Sc2AlB3N6 (R3)

Sc2AlB3N6 was modelled from Ga2AlB3N6 (R3; itself made from BN by substitution) by replacing Ga by Sc.

How was it computed?
We optimised the atoms and lattice with plane-wave rev-vdW-DF2 in VASP, keeping the symmetry. We then ran r2SCAN+rVV10 (VASP) on the result.

Computing times, on virtual CPUs of a shared Intel Xeon server
Method | k-points | One run
rev-vdW-DF2 (VASP) | 7×7×7 | 3 min on 2 CPUs
r2SCAN+rVV10 (VASP) | 7×7×7 | 6.5 min on 2 CPUs
One run is the wall time to compute the 12-atom cell from scratch, at fixed geometry with those k-points, plus any analysis of its bands, orbitals and charges, which differs between methods.

A machine-learned potential finds that this structure, once disturbed, distorts and gains at least 265 meV per atom.

What does the calculation predict?
Property | Method and value
Band gap (eV) | rev-vdW-DF2 gives 0.38, r2SCAN+rVV10 gives 0.65
Formation energy (eV/atom) | rev-vdW-DF2 gives −1.044
Volume per atom (Å³) | rev-vdW-DF2 gives 11.53
Harmonic-mean electron mass (m_e) | rev-vdW-DF2 gives 0.436

In rev-vdW-DF2 the gap is nearly direct; the valence edge is mainly N p; the conduction edge is mainly B p.

Where are the atoms?
The crystal is trigonal (R3). Its primitive cell in extended XYZ format, in Å:
12
Lattice="-2.4321 4.2125 0 2.4321 4.2125 0 -2.4321 -1.4042 -6.7507" pbc="T T T"
B -2.432 4.212 -4.925
B 0 5.617 -1.879
B 0 2.808 -5.038
N -1.015 1.291 -1.978
N -1.851 5.629 -4.92
N -0.61 6.9 -1.978
N -1.496 3.001 -4.92
N -0.807 4.446 -1.978
N -1.518 -0.205 -4.92
Al -2.432 1.404 -4.361
Sc -2.432 4.212 -0.914
Sc 0 2.808 -2.694

Sc has 3 N at 1.96 Å; Al has 3 N at 1.93 Å; B has 3 N at 1.42 to 1.53 Å.